Relaxed structures: Y2Pt4NiAl3

One point defect at a time was put into Y2Pt4NiAl3: Al vacancy (8-fold site); Pt vacancy (site 3 of 3). The perfect cell has 30 atoms. Its lattice was held, and the atoms relaxed.

Y2Pt4NiAl3 (P-4m2), relaxed in r2SCAN:
{"group": "P-4m2", "cell": {"a": 4.053, "c": 10.8}, "sites": [["Al", "1b", 0.5, 0.5, 0], ["Al", "2g", 0, 0.5, 0.3673], ["Ni", "1a", 0, 0, 0], ["Pt", "1c", 0.5, 0.5, 0.5], ["Pt", "1d", 0, 0, 0.5], ["Pt", "2g", 0, 0.5, 0.1412], ["Y", "2g", 0, 0.5, 0.7599]]}

Y2Pt4NiAl3 (P-4m2), relaxed in PBEsol:
{"group": "P-4m2", "cell": {"a": 4.017, "c": 10.825}, "sites": [["Al", "1b", 0.5, 0.5, 0], ["Al", "2g", 0, 0.5, 0.3664], ["Ni", "1a", 0, 0, 0], ["Pt", "1c", 0.5, 0.5, 0.5], ["Pt", "1d", 0, 0, 0.5], ["Pt", "2g", 0, 0.5, 0.142], ["Y", "2g", 0, 0.5, 0.7607]]}

Y2Pt4NiAl3 (P-4m2), relaxed in r2SCAN+SOC:
{"group": "P-4m2", "cell": {"a": 4.057, "c": 10.739}, "sites": [["Al", "1b", 0.5, 0.5, 0], ["Al", "2g", 0, 0.5, 0.3672], ["Ni", "1a", 0, 0, 0], ["Pt", "1c", 0.5, 0.5, 0.5], ["Pt", "1d", 0, 0, 0.5], ["Pt", "2g", 0, 0.5, 0.1405], ["Y", "2g", 0, 0.5, 0.7592]]}

A neutral Al vacancy (8-fold site) in Y2Pt4NiAl3 (P-4m2), 30-atom cell, relaxed in r2SCAN:
{"group": "C222", "cell": {"a": 5.732, "b": 17.196, "c": 10.8}, "sites": [["Al", "4g", 0, 0.1661, 0], ["Al", "4k", 0.25, 0.25, 0.3677], ["Al", "8l", 0.2494, 0.4172, 0.6348], ["Ni", "2a", 0, 0, 0], ["Ni", "4g", 0, 0.3302, 0], ["Pt", "2c", 0, 0.5, 0.5], ["Pt", "2d", 0, 0, 0.5], ["Pt", "4h", 0, 0.1661, 0.5], ["Pt", "4h", 0, 0.3339, 0.5], ["Pt", "4k", 0.25, 0.25, 0.142], ["Pt", "8l", 0.2437, 0.4176, 0.8616], ["Y", "4k", 0.25, 0.25, 0.7609], ["Y", "8l", 0.2483, 0.0817, 0.2313]]}

A neutral Al vacancy (8-fold site) in Y2Pt4NiAl3 (P-4m2), 30-atom cell, relaxed in PBEsol:
{"group": "C222", "cell": {"a": 5.681, "b": 17.044, "c": 10.825}, "sites": [["Al", "4g", 0, 0.1661, 0], ["Al", "4k", 0.25, 0.25, 0.3671], ["Al", "8l", 0.2491, 0.4173, 0.6365], ["Ni", "2a", 0, 0, 0], ["Ni", "4g", 0, 0.3297, 0], ["Pt", "2c", 0, 0.5, 0.5], ["Pt", "2d", 0, 0, 0.5], ["Pt", "4h", 0, 0.1659, 0.5], ["Pt", "4h", 0, 0.3341, 0.5], ["Pt", "4k", 0.25, 0.25, 0.143], ["Pt", "8l", 0.2404, 0.4183, 0.8625], ["Y", "4k", 0.25, 0.25, 0.7619], ["Y", "8l", 0.2469, 0.0818, 0.2308]]}

A neutral Al vacancy (8-fold site) in Y2Pt4NiAl3 (P-4m2), 30-atom cell, relaxed in r2SCAN+SOC:
{"group": "C222", "cell": {"a": 5.738, "b": 17.213, "c": 10.739}, "sites": [["Al", "4g", 0, 0.1658, 0], ["Al", "4k", 0.25, 0.25, 0.3674], ["Al", "8l", 0.2494, 0.4171, 0.6351], ["Ni", "2a", 0, 0, 0], ["Ni", "4g", 0, 0.3308, 0], ["Pt", "2c", 0, 0.5, 0.5], ["Pt", "2d", 0, 0, 0.5], ["Pt", "4h", 0, 0.1661, 0.5], ["Pt", "4h", 0, 0.3339, 0.5], ["Pt", "4k", 0.25, 0.25, 0.1408], ["Pt", "8l", 0.243, 0.418, 0.8626], ["Y", "4k", 0.25, 0.25, 0.7604], ["Y", "8l", 0.2485, 0.0819, 0.2323]]}

A neutral Pt vacancy (site 3 of 3) in Y2Pt4NiAl3 (P-4m2), 30-atom cell, relaxed in r2SCAN:
29
Lattice="4.0532 4.0532 0 -4.0532 8.1065 0 0 0 10.8003" pbc="T T T"
Al -2.027 6.08 0.001
Pt -1.988 4.062 1.515
Pt 2.027 4.053 1.468
Pt -2.066 8.098 1.515
Y 0.018 6.047 2.542
Y -0.018 10.166 2.542
Y 0 2.027 2.552
Al 2.027 4.053 3.962
Al -2.004 8.098 3.983
Al 2.004 8.115 3.983
Pt 0.002 0.003 5.407
Pt 2.028 2.029 5.423
Pt -0.002 4.05 5.407
Pt 2.025 6.077 5.423
Pt -2.027 6.08 5.462
Pt 0 8.106 5.483
Al 0 2.027 6.853
Al 0.013 6.048 6.892
Al -0.013 10.165 6.892
Y 2.027 4.053 8.313
Y -1.979 8.09 8.283
Y 1.979 8.123 8.283
Pt 0.022 5.946 9.356
Pt -0.022 10.267 9.356
Ni -0.014 0.611 10.557
Ni 0.014 3.442 10.557
Al 1.967 1.995 10.77
Al 2.086 6.112 10.77
Ni 0 8.106 10.785

A neutral Pt vacancy (site 3 of 3) in Y2Pt4NiAl3 (P-4m2), 30-atom cell, relaxed in PBEsol:
29
Lattice="4.0172 4.0172 0 -4.0172 8.0345 0 0 0 10.8246" pbc="T T T"
Ni 0 8.034 0.017
Pt -1.97 4.026 1.517
Pt 2.009 4.017 1.486
Pt -2.047 8.026 1.517
Y 0.049 6.007 2.486
Y -0.049 10.062 2.486
Y 0 2.009 2.642
Al 2.009 4.017 3.963
Al -2.023 4.059 3.975
Al -1.994 7.992 3.975
Pt 0.002 4.023 5.435
Pt 2.015 6.035 5.408
Pt -2.015 10.034 5.408
Pt -0.002 12.046 5.435
Pt -2.009 6.026 5.514
Pt 0 8.034 5.474
Al 0 2.009 6.895
Al 0.043 6.018 6.921
Al -0.043 10.051 6.921
Y 2.009 4.017 8.292
Y -2.02 4.073 8.282
Y -1.997 7.979 8.282
Pt 0.107 5.983 9.374
Pt -0.107 10.086 9.374
Ni -0.015 0.262 10.689
Al 1.748 1.981 10.745
Ni 0.015 3.756 10.689
Al 2.269 6.054 10.745
Al -2.009 6.026 10.783

A neutral Pt vacancy (site 3 of 3) in Y2Pt4NiAl3 (P-4m2), 30-atom cell, relaxed in r2SCAN+SOC:
29
Lattice="4.0572 4.0572 0 -4.0572 8.1144 0 0 0 10.7393" pbc="T T T"
Pt -1.992 4.065 1.496
Pt 2.029 4.057 1.453
Pt -2.065 8.107 1.496
Y 0.02 6.048 2.53
Y -0.02 10.18 2.53
Y 0 2.029 2.553
Al 2.029 4.057 3.939
Al -2.006 8.105 3.959
Al 2.006 8.124 3.959
Pt 0.002 0.003 5.38
Pt 2.03 2.031 5.394
Pt -0.002 4.054 5.38
Pt -2.029 6.086 5.435
Pt 2.027 6.084 5.394
Pt 0 8.114 5.454
Al 0 2.029 6.819
Al 0.015 6.055 6.857
Al -0.015 10.174 6.857
Y 2.029 4.057 8.246
Y -1.98 8.092 8.225
Y 1.98 8.137 8.225
Pt 0.03 5.955 9.314
Pt -0.03 10.274 9.314
Ni -0.012 0.583 10.505
Ni 0.012 3.474 10.505
Al 1.95 2.001 10.704
Al -2.029 6.086 10.737
Al 2.107 6.114 10.704
Ni 0 8.114 10.727
